Crystal record: Nb2Re2Se5Te3 (P3m1)

Nb2Re2Se5Te3 was derived from W2Re2Se5Te3 (P3m1; itself made from WSe2 by substitution) by replacing W by Pt, then replacing Pt by Nb.

Structure relaxed by rev-vdW-DF2 in the program VASP. Also run on that structure: the hybrid HSE06 (VASP) and GAM (VASP).

Computing times, on virtual CPUs of a shared Intel Xeon server
Method | k-points | One run
rev-vdW-DF2 (VASP) | 10×10×1 | 13 min on 16 CPUs
GAM (VASP) | 10×10×1 | 15 min on 2 CPUs
HSE06 (VASP) | 10×10×1 | 2 h on 16 CPUs
One run is the wall time to compute the 12-atom cell from scratch, at fixed geometry with those k-points, plus any analysis of its bands, orbitals and charges, which differs between methods. HSE06 (VASP) takes its exact exchange from every second k-point along each axis.

A machine-learned potential finds that this structure, once disturbed, distorts and gains at least 41 meV per atom. HSE06 tends to make a metal's bands too wide and its moments too large, so a GGA is often nearer to measurement. GAM is a nonseparable gradient functional of the Minnesota family, made for molecules, including those with transition metals. The density of states is a broadened average over interpolated bands, and can be 20% or more from the value at the Fermi level itself. The spins were started parallel, and another order may lie lower.

The crystal is trigonal (P3m1). Its primitive cell in POSCAR format:
Nb2Re2Se5Te3
1.0
3.4995 0 0
-1.7498 3.0307 0
0 0 25.8979
Se Te Nb Re
5 3 2 2
Direct
0.6667 0.3333 0.4391
0.6667 0.3333 0.311
0.6667 0.3333 0.9348
0.6667 0.3333 0.8157
0 0 0.5563
0 0 0.1959
0 0 0.0576
0 0 0.6936
0 0 0.3752
0.6667 0.3333 0.6188
0.6667 0.3333 0.1264
0 0 0.8755

Method | Formation energy (eV/atom) | Spin moment per atom (μB) | Volume per atom (Å³) | Density of states within 0.4 eV of E_F (states/eV per atom)
rev-vdW-DF2 | −0.346 | 0.03 | 22.89 | 0.77
HSE06 | n/a | 0.16 | n/a | 0.34
GAM | n/a | 0.12 | n/a | 0.73

It has no band gap in rev-vdW-DF2, and the states at the Fermi level are mainly Re d and Nb d. It has none in HSE06 either.